Relaxed structures: Ta2AuAl

Films of Ta2AuAl with (100) faces were cut to different thicknesses. Each has the bulk's composition, and bare surfaces. Indices refer to the conventional cell of the ordered crystal (I4/mmm). On the tetragonal axes of the simpler crystal in which Al and Au aren't told apart, (100) is of the type {110}. The in-plane lattice was held at the bulk's, and all atoms relaxed.

The (100) surface of Ta2AuAl (I4/mmm), 3.9 Å film, relaxed in r2SCAN:
8
Lattice="3.9104 0 0 0 8.7598 0 0 0 14.9482" pbc="T T F"
Au 0 0 6.513
Ta 1.955 2.194 6.554
Al 0 4.38 6.634
Ta 1.955 6.566 6.554
Al 1.955 0 8.314
Ta 0 2.186 8.395
Au 1.955 4.38 8.435
Ta 0 6.574 8.395

The (100) surface of Ta2AuAl (I4/mmm), 3.9 Å film, relaxed in PBEsol:
8
Lattice="3.8951 0 0 0 8.6954 0 0 0 14.9482" pbc="T T F"
Au 0 0 6.554
Ta 1.948 2.153 6.555
Al 0 4.348 6.589
Ta 1.948 6.542 6.555
Al 1.948 0 8.359
Ta 0 2.195 8.393
Au 1.948 4.348 8.395
Ta 0 6.501 8.393

The (100) surface of Ta2AuAl (I4/mmm), 5.8 Å film, relaxed in r2SCAN:
12
Lattice="3.9104 0 0 0 8.7598 0 0 0 16.8965" pbc="T T F"
Al 0 4.38 6.507
Ta 1.955 2.173 6.579
Ta 1.955 6.586 6.579
Au 0 0 6.663
Al 1.955 0 8.448
Ta 0 2.248 8.448
Au 1.955 4.38 8.448
Ta 0 6.512 8.448
Au 0 0 10.234
Ta 1.955 2.173 10.318
Ta 1.955 6.586 10.318
Al 0 4.38 10.39

The (100) surface of Ta2AuAl (I4/mmm), 5.8 Å film, relaxed in PBEsol:
12
Lattice="3.8951 0 0 0 8.6954 0 0 0 16.8965" pbc="T T F"
Al 0 4.348 6.496
Ta 1.948 2.156 6.588
Ta 1.948 6.539 6.588
Au 0 0 6.668
Al 1.948 0 8.448
Ta 0 2.236 8.448
Au 1.948 4.348 8.448
Ta 0 6.46 8.448
Au 0 0 10.228
Ta 1.948 2.156 10.309
Ta 1.948 6.539 10.309
Al 0 4.348 10.401

The (100) surface of Ta2AuAl (I4/mmm), 7.8 Å film, relaxed in r2SCAN:
16
Lattice="3.9104 0 0 0 8.7598 0 0 0 18.8447" pbc="T T F"
Ta 1.955 2.199 6.546
Ta 1.955 6.561 6.546
Au 0 0 6.586
Al 0 4.38 6.587
Al 1.955 0 8.383
Ta 0 2.216 8.425
Ta 0 6.544 8.425
Au 1.955 4.38 8.557
Au 0 0 10.288
Ta 1.955 2.164 10.42
Ta 1.955 6.596 10.42
Al 0 4.38 10.462
Al 1.955 0 12.258
Ta 0 2.181 12.299
Au 1.955 4.38 12.259
Ta 0 6.579 12.299

The (100) surface of Ta2AuAl (I4/mmm), 7.8 Å film, relaxed in PBEsol:
16
Lattice="3.8951 0 0 0 8.6954 0 0 0 18.8447" pbc="T T F"
Au 0 0 6.597
Ta 1.948 2.172 6.553
Al 0 4.348 6.576
Ta 1.948 6.524 6.553
Al 1.948 0 8.396
Ta 0 2.197 8.429
Ta 0 6.499 8.429
Au 1.948 4.348 8.544
Au 0 0 10.301
Ta 1.948 2.151 10.416
Al 0 4.348 10.449
Ta 1.948 6.544 10.416
Au 1.948 4.348 12.248
Al 1.948 0 12.269
Ta 0 2.176 12.292
Ta 0 6.519 12.292

The (100) surface of Ta2AuAl (I4/mmm), 9.7 Å film, relaxed in r2SCAN:
20
Lattice="3.9104 0 0 0 8.7598 0 0 0 20.793" pbc="T T F"
Ta 1.955 2.146 6.546
Al 0 4.38 6.544
Ta 1.955 6.614 6.546
Au 0 0 6.606
Ta 0 2.208 8.431
Ta 0 6.552 8.431
Al 1.955 0 8.465
Au 1.955 4.38 8.453
Au 0 0 10.396
Ta 1.955 2.208 10.396
Al 0 4.38 10.396
Ta 1.955 6.551 10.396
Al 1.955 0 12.328
Au 1.955 4.38 12.34
Ta 0 2.208 12.361
Ta 0 6.552 12.361
Au 0 0 14.187
Ta 1.955 2.146 14.247
Al 0 4.38 14.249
Ta 1.955 6.614 14.247

The (100) surface of Ta2AuAl (I4/mmm), 9.7 Å film, relaxed in PBEsol:
20
Lattice="3.8951 0 0 0 8.6954 0 0 0 20.793" pbc="T T F"
Al 0 4.348 6.537
Au 0 0 6.622
Ta 1.948 2.133 6.562
Ta 1.948 6.562 6.562
Ta 0 2.193 8.438
Ta 0 6.502 8.438
Al 1.948 0 8.47
Au 1.948 4.348 8.458
Au 0 0 10.396
Ta 1.948 2.194 10.396
Al 0 4.348 10.396
Ta 1.948 6.501 10.396
Al 1.948 0 12.322
Au 1.948 4.348 12.335
Ta 0 2.193 12.355
Ta 0 6.502 12.355
Au 0 0 14.171
Ta 1.948 2.133 14.231
Ta 1.948 6.562 14.231
Al 0 4.348 14.256
